Relaxed structures: BaHfGe2Cl

The amount of Sn in BaHfGe2Cl was varied, by putting it in place of one Ge atom (4-fold site) in cells of 20 and 10 atoms. In each cell the atoms and the lattice relaxed.

BaHfGe2Cl (Cc), relaxed in MS2 (GPAW):
{"group": "Cc", "cell": {"a": 16.458, "b": 5.373, "c": 6.067, "beta": 102.82}, "sites": [["Ba", "4a", 0.1263, 0.2598, 0.4465], ["Cl", "4a", 0.4745, 0.1033, 0.1825], ["Ge", "4a", 0.2303, 0.2291, 0.0037], ["Ge", "4a", 0.3219, 0.4357, 0.7401], ["Hf", "4a", 0.3471, 0.0654, 0.3771]]}

BaHfGe2Cl (Cc), relaxed in PBE (SIESTA):
{"group": "Cc", "cell": {"a": 16.526, "b": 5.473, "c": 6.174, "beta": 103.2}, "sites": [["Ba", "4a", 0.126, 0.259, 0.4469], ["Cl", "4a", 0.4752, 0.098, 0.1842], ["Ge", "4a", 0.2281, 0.2302, 0.0014], ["Ge", "4a", 0.3247, 0.439, 0.7438], ["Hf", "4a", 0.3461, 0.0619, 0.3737]]}

Sn substituting for Ge (4-fold site) in BaHfGe2Cl (Cc), 12.5% Sn, relaxed in PBEsol (GPAW):
20
Lattice="-1.4462 5.3981 5.9301 -1.3917 -5.4173 5.9613 8.1483 -2.7458 0.0668" pbc="T T T"
Ge 2.395 -0.406 1.68
Ge 3.729 -3.944 2.981
Ba 5.312 -1.273 3.377
Hf 1.603 -2.379 3.7
Ge 1.798 0.32 4.505
Cl -0.71 -2.235 4.878
Cl -0.749 3.225 4.872
Sn 3.113 -6.835 6.025
Ge 2.934 -1.484 5.957
Ba 4.755 -3.979 6.309
Ba 4.644 1.203 6.321
Hf 0.904 -3.152 6.709
Hf 0.846 2.265 6.686
Ge 1.056 -0.408 7.541
Cl -1.46 -3.244 7.832
Cl -1.492 2.068 7.813
Ge 2.296 -3.959 8.958
Ba 3.897 -1.309 9.251
Hf 0.171 -2.383 9.635
Ge 0.374 0.334 10.378

Sn substituting for Ge (4-fold site) in BaHfGe2Cl (Cc), 12.5% Sn, relaxed in PBE (SIESTA):
20
Lattice="-1.4746 5.5211 6.0751 -1.4297 -5.4972 6.0648 8.2939 -2.7891 0.0475" pbc="T T T"
Ge 2.412 -0.39 1.704
Ge 3.819 -4.003 3.026
Ba 5.394 -1.285 3.422
Hf 1.657 -2.43 3.787
Ge 1.814 0.317 4.553
Cl -0.727 -2.288 4.968
Cl -0.769 3.274 4.983
Sn 3.161 -6.93 6.126
Ge 2.987 -1.488 6.082
Ba 4.808 -4.03 6.398
Ba 4.689 1.251 6.424
Hf 0.924 -3.152 6.879
Hf 0.866 2.367 6.876
Ge 1.043 -0.366 7.685
Cl -1.497 -3.23 7.995
Cl -1.537 2.18 7.988
Ge 2.349 -4.001 9.129
Ba 3.94 -1.301 9.434
Hf 0.188 -2.417 9.848
Ge 0.357 0.351 10.535

Sn substituting for Ge (4-fold site) in BaHfGe2Cl (Cc), 25% Sn, relaxed in PBEsol (GPAW) (doubtful):
10
Lattice="-0.0754 5.4363 -0.0368 -1.4289 -0.0197 6.0182 8.1073 2.6011 0.0295" pbc="T T T"
Sn 4.381 3.994 0.016
Ba 6.151 6.794 0.326
Hf 2.247 2.193 0.764
Ge 2.283 4.97 1.666
Cl -0.116 2.093 1.875
Ge 3.682 1.457 3.004
Ba 5.225 4.154 3.332
Hf 1.527 2.993 3.682
Ge 1.71 5.735 4.403
Cl -0.752 3.124 4.938

Sn substituting for Ge (4-fold site) in BaHfGe2Cl (Cc), 25% Sn, relaxed in MS2 (GPAW):
10
Lattice="-0.0746 5.4339 -0.0354 -1.4275 -0.0181 6.0413 8.23 2.6031 0.0613" pbc="T T T"
Sn 4.42 3.988 0.024
Ba 6.213 6.787 0.339
Hf 2.295 2.187 0.787
Ge 2.356 4.969 1.693
Cl -0.101 2.096 1.898
Ge 3.733 1.47 3.028
Ba 5.295 4.162 3.359
Hf 1.58 2.997 3.705
Ge 1.78 5.739 4.43
Cl -0.733 3.115 4.969

Sn substituting for Ge (4-fold site) in BaHfGe2Cl (Cc), 25% Sn, relaxed in PBE (SIESTA):
10
Lattice="-0.0522 5.5505 0.0104 -1.4604 0.0266 6.1548 8.2749 2.6931 0.0478" pbc="T T T"
Sn 4.481 4.087 0.058
Ba 6.245 6.933 0.342
Hf 2.305 2.295 0.87
Ge 2.329 5.117 1.741
Cl -0.116 2.224 1.965
Ge 3.799 1.54 3.094
Ba 5.335 4.284 3.437
Hf 1.604 3.086 3.805
Ge 1.769 5.868 4.473
Cl -0.753 3.195 5.078
